Computed properties of Au2Co2TeO6 (C2/m)

Au2Co2TeO6 was derived from Ag2Zn2TeO6 (C2/m) by replacing Zn by Co, then replacing Ag by Au.

How was it computed?
VASP relaxed the cell in r2SCAN, with PBE PAW potentials (O, Co, Te, Au), a 520 eV cutoff, Gaussian smearing of 0.1 eV. That geometry also served for the hybrid HSE06 (VASP). A copy was also relaxed with PBEsol (VASP).

Computing times, on virtual CPUs of a shared AMD EPYC server
Method | k-points | One run
r2SCAN (VASP) | 7×7×5 | not given
r2SCAN (GPAW) | 7×7×5 | 13 min on 8 CPUs
PBEsol (VASP) | 7×7×5 | not given
OFR2 (VASP) | 7×7×5 | not given
r2SCAN+rVV10 (VASP) | 7×7×5 | not given
HSE06 (VASP) | 4×4×3 | not given
PBEsol+DMFT (w2dynamics) | 8×8×6 | not given
One run is the wall time to compute the 11-atom cell from scratch, at fixed geometry with those k-points, plus any analysis of its bands, orbitals and charges, which differs between methods. DMFT's k-points and times are for primitive cells, which can have fewer atoms, and one run covers its bands and all the iterations of its loop.

Spin-orbit coupling is left out of the properties listed below, though the crystal holds Te. The density of states is a broadened average over interpolated bands, and can be 20% or more from the value at the Fermi level itself. Bulk Au2Co2TeO6 was computed with parallel spins. At its relaxed geometry under PBEsol, one antiparallel start ends about 35 meV per magnetic atom higher, and no other order was tried.

Where are the atoms?
The crystal is monoclinic, C2/m (No. 12), with a = 5.348 Å, b = 9.277 Å, c = 6.336 Å, β = 103.9°. Its sites are O 4i (0.647, 0, 0.343), 8j (0.106, 0.160, 0.333); Co 4h (0, 0.340, 1/2); Au 4g (0, 0.162, 0); Te 2c (0, 0, 1/2).

What does the calculation predict?
Band gap (eV): r2SCAN gives 0.39, HSE06 gives 1.19, PBEsol gives 0.00
Formation energy (eV/atom): r2SCAN gives −0.865, PBEsol gives −0.616
Spin moment per atom (μB): r2SCAN gives 0.55, HSE06 gives 0.55, PBEsol gives 0.53
Volume per atom (Å³): r2SCAN gives 13.87, PBEsol gives 13.49
Density of states within 0.4 eV of E_F (states/eV per atom): PBEsol gives 0.60

In r2SCAN the valence edge is mainly Au d. In GPAW, r2SCAN gives a band gap of 0.52 eV. The machine-learned potential MACE-MPA-0 disagrees on the volume per atom, giving 14.85 Å³. Dynamical mean-field theory (PBEsol+DMFT in w2dynamics; U = 8.1 eV and J = 0.88 eV on Co d; a static U of 8 eV on O p and 2 eV on Te p) describes the paramagnet at 600 K. Such results depend on U and J, and a gap is typically 0.6 eV off. The paramagnet is an insulator, whose states are 2% Co d just below the gap and 7% just above. It has a gap of about 0.4 eV and unscreened d moments of up to 2.9 μB.

What is known of its stability?
At 0 K, the machine-learned potential MACE-MPA-0 finds no imaginary vibration at the zone centre.